Relaxed structures: MgSnO2

In MgSnO2, one Sn atom in 6 (site 2 of 3) was replaced by Al or In. All runs used one cell of 24 atoms, in which the atoms and the lattice relaxed.

MgSnO2 (Pm), relaxed in r2SCAN+D3(BJ) (VASP):
{"group": "Pm", "cell": {"a": 6.51, "b": 4.037, "c": 7.053, "beta": 102.21}, "sites": [["Mg", "1a", 0.3565, 0, 0.3693], ["Mg", "1a", 0.8155, 0, 0.1128], ["Mg", "1b", 0.1445, 0.5, 0.1335], ["O", "1a", 0.1297, 0, 0.1301], ["O", "1a", 0.2986, 0, 0.6433], ["O", "1a", 0.6389, 0, 0.3058], ["O", "1b", 0.1821, 0.5, 0.8584], ["O", "1b", 0.3769, 0.5, 0.3882], ["O", "1b", 0.8355, 0.5, 0.1422], ["Sn", "1a", 0.0357, 0, 0.7771], ["Sn", "1b", 0.4457, 0.5, 0.7285], ["Sn", "1b", 0.7405, 0.5, 0.4109]]}

Al substituting for Sn (site 2 of 3) in MgSnO2 (Pm), 1 in 6, spin-polarized, relaxed in r2SCAN+D3(BJ) (VASP):
24
Lattice="-6.3062 -4.0677 0.4758 6.3062 -4.0677 -0.4758 -1.5254 4.0677 6.3133" pbc="T T T"
O 1.584 -6.102 0.216
O -1.731 -6.102 0.792
O -1.695 -2.034 0.837
O 3.109 -4.218 1.368
Sn 2.624 -2.034 1.423
Sn -0.994 -4.129 1.461
Sn -0.994 0.061 1.461
O -3.197 -3.918 1.844
Al -3.271 -2.034 1.789
O 3.629 -2.034 3.308
Sn 0.358 -2.034 3.428
O -3.182 -2.034 3.729
Mg -3.144 -4.102 4.035
Mg -3.144 0.034 4.035
Sn -5.54 -2.034 4.055
O 1.34 -0.135 4.248
O -4.966 0.135 4.723
Mg -1.889 -2.034 5.548
Mg -1.926 2.034 5.592
O 0.088 2.034 5.589
O -1.853 -4.036 5.662
O -1.853 -0.032 5.662
Mg 0.255 -0.113 5.87
Mg -6.051 0.113 6.346

Al substituting for Sn (site 2 of 3) in MgSnO2 (Pm), 1 in 6, spin-polarized, relaxed in rev-vdW-DF2 (VASP):
24
Lattice="-6.3389 -4.123 0.479 6.3389 -4.123 -0.479 -1.5321 4.123 6.373" pbc="T T T"
O 1.588 -6.184 0.208
O -1.745 -6.184 0.794
O -1.695 -2.061 0.858
O 3.105 -4.278 1.378
Sn 2.639 -2.061 1.432
Sn -0.993 -4.189 1.476
Sn -0.993 0.066 1.476
Al -3.288 -2.061 1.807
O -3.234 -3.968 1.857
O 3.654 -2.061 3.35
Sn 0.371 -2.061 3.459
O -3.172 -2.061 3.759
Mg -3.161 -4.16 4.068
Sn -5.586 -2.061 4.098
Mg -3.161 0.037 4.068
O 1.337 -0.147 4.28
O -5.002 0.147 4.759
Mg -1.916 -2.061 5.602
O -1.849 -4.088 5.7
O -1.849 -0.035 5.7
Mg -1.935 2.061 5.653
O 0.101 2.061 5.689
Mg 0.265 -0.121 5.929
Mg -6.074 0.121 6.408

In substituting for Sn (site 2 of 3) in MgSnO2 (Pm), 1 in 6, spin-polarized, relaxed in r2SCAN+D3(BJ) (VASP):
24
Lattice="-6.506 -4.0644 0.1809 6.506 -4.0644 -0.1809 -1.2255 4.0644 6.8655" pbc="T T T"
O -1.432 -2.032 0.932
O -1.369 -6.097 1.046
Sn -0.596 -4 1.531
Sn -0.596 -0.064 1.531
Sn 3.241 -2.032 1.764
In -3.34 -2.032 1.934
O -2.489 -4.063 2.465
O -2.489 -0.001 2.465
Sn 0.979 -2.032 4.001
O 3.331 -2.032 4.085
Sn -5.39 -2.032 4.154
Mg -3.069 -4.053 4.408
O -3.191 -2.032 4.417
Mg -3.069 -0.011 4.408
O 1.507 -0.011 4.664
O -4.999 0.011 4.845
O 0.056 2.032 5.792
O 0.095 -2.032 5.948
Mg -1.966 2.032 5.931
O -1.862 -4.067 6.002
Mg -1.954 -2.032 6.026
O -1.862 0.003 6.002
Mg 0.146 0.015 6.064
Mg -6.36 -0.015 6.245

In substituting for Sn (site 2 of 3) in MgSnO2 (Pm), 1 in 6, spin-polarized, relaxed in rev-vdW-DF2 (VASP):
24
Lattice="-6.4509 -4.1216 0.2636 6.4509 -4.1216 -0.2636 -1.2999 4.1216 6.9544" pbc="T T T"
O -1.472 -2.061 0.91
O -1.412 -6.182 1.072
Sn -0.642 -4.042 1.57
Sn -0.642 -0.08 1.57
Sn 3.121 -2.061 1.718
In -3.449 -2.061 1.851
O -2.583 -4.089 2.471
O -2.583 -0.033 2.471
Sn 0.915 -2.061 4.074
O 3.276 -2.061 4.058
Sn -5.41 -2.061 4.289
Mg -3.077 -4.091 4.457
O -3.225 -2.061 4.528
Mg -3.077 -0.03 4.457
O 1.446 -0.027 4.704
O -5.005 0.027 4.968
O 0.066 2.061 5.947
Mg -1.993 2.061 6.019
O -1.87 -4.121 6.078
O 0.118 -2.061 6.137
O -1.87 -0.001 6.078
Mg -1.999 -2.061 6.152
Mg 0.132 0.022 6.154
Mg -6.318 -0.022 6.418
